Crystal record: InPS2Se2 (C2)

The starting structure is a calculated one from the Open Quantum Materials Database.

We optimised the atoms and lattice with plane-wave r2SCAN in our DFT code, keeping the symmetry. For comparison we relaxed it with the hybrid HSE06 (VASP) and PBEsol (our DFT code).

Computing times, on virtual CPUs of a shared AMD EPYC server
Method | k-points | One run
r2SCAN (our DFT code) | 5×5×6 | 58 s on 1 CPU
PBEsol (our DFT code) | 5×5×6 | 35 s on 1 CPU
r2SCAN+SOC (our DFT code) | 5×5×6 | 78 s on 2 CPUs
mBEEF (VASP) | 5×5×6 | not given
SCAN0 (VASP) | 3×3×3 | not given
HSE06 (VASP) | 3×3×3 | not given
One run is the wall time to compute the 6-atom cell from scratch, at fixed geometry with those k-points, plus any analysis of its bands, orbitals and charges, which differs between methods. Semilocal runs correct the energies, forces and stresses of SCAN0 (VASP) and HSE06 (VASP) for a coarse k-mesh, and a single run's time leaves them out.

The formation energy's elemental references include orthorhombic P and the S8 molecule. The HSE06 k-mesh is coarse, which can put its gap about 0.05 eV off.

data_InPS2Se2
_symmetry_space_group_name_H-M 'C2'
_symmetry_Int_Tables_number 5
_cell_length_a 8.317
_cell_length_b 9.286
_cell_length_c 5.816
_cell_angle_alpha 90
_cell_angle_beta 133.85
_cell_angle_gamma 90
loop_
_atom_site_label
_atom_site_fract_x
_atom_site_fract_y
_atom_site_fract_z
P1 0 0.2436 0.5
S1 0.2784 0.6291 0.0844
Se1 0.1995 0.3711 0.4505
In1 0 0.9975 0

In has 2 S at 2.53 and 2 Se at 2.60 Å; P has 2 S at 2.05 and 2 Se at 2.21 Å.

Band gap (eV): r2SCAN gives 2.23, HSE06 gives 3.00, PBEsol gives 1.62
Formation energy (eV/atom): r2SCAN gives −0.439, HSE06 gives −0.396, PBEsol gives −0.314
Volume per atom (Å³): r2SCAN gives 26.99, HSE06 gives 27.35, PBEsol gives 25.60
Mean static permittivity: r2SCAN gives 9.0, PBEsol gives 10.7
Bulk modulus (GPa): PBEsol gives 20
Harmonic-mean electron mass (m_e): r2SCAN gives 0.871, PBEsol gives 0.866

In r2SCAN the gap is indirect; the valence edge is mainly Se p and S p; the conduction edge is mainly Se p and P s. SCAN0 typically makes a semiconductor's gap 0.7 eV too wide. The hybrid SCAN0 in the program VASP disagrees on the band gap, giving 3.94 eV. The cohesive energies that follow leave out zero-point motion and spin-orbit coupling. Auxiliary-field quantum Monte Carlo (AFQMC, in our DFT code with VASP) gives a cohesive energy of 3.30 ± 0.09 eV/atom at the r2SCAN geometry, while PBEsol gives 3.53, r2SCAN gives 3.22, Hartree-Fock gives 1.57 and the RPA on Hartree-Fock's orbitals gives 2.87.

At 0 K, r2SCAN finds no imaginary vibration at the zone centre.